Relaxed structures: PbSnO2

The Sn and Pb atoms of PbSnO2 were arranged in different patterns on the sites that they share. All patterns used one cell of 16 atoms with 8 of these sites, and the atoms and the lattice relaxed.

PbSnO2 (Pmma), relaxed in PBE+D3(BJ):
{"group": "Pmma", "cell": {"a": 5.556, "b": 5.55, "c": 4.947}, "sites": [["O", "4g", 0, 0.2584, 0], ["Pb", "2e", 0.25, 0, 0.2534], ["Sn", "2f", 0.25, 0.5, 0.778]]}

PbSnO2 (P21/m), relaxed in PBE+D3(BJ):
{"group": "P2_1/m", "cell": {"a": 6.135, "b": 4.075, "c": 6.267, "beta": 104.97}, "sites": [["O", "2e", 0.1372, 0.75, 0.1364], ["O", "2e", 0.4063, 0.25, 0.3707], ["Pb", "2e", 0.0014, 0.75, 0.7546], ["Sn", "2e", 0.4985, 0.75, 0.2677]]}

PbSnO2 (I-4m2), relaxed in PBE+D3(BJ):
{"group": "I-4m2", "cell": {"a": 7.849, "c": 9.807}, "sites": [["O", "2a", 0, 0, 0], ["O", "2b", 0, 0, 0.5], ["O", "4f", 0, 0.5, 0.0122], ["O", "8g", 0.2409, 0.2409, 0.5], ["Pb", "8i", 0, 0.249, 0.8749], ["Sn", "8i", 0, 0.2493, 0.3849]]}
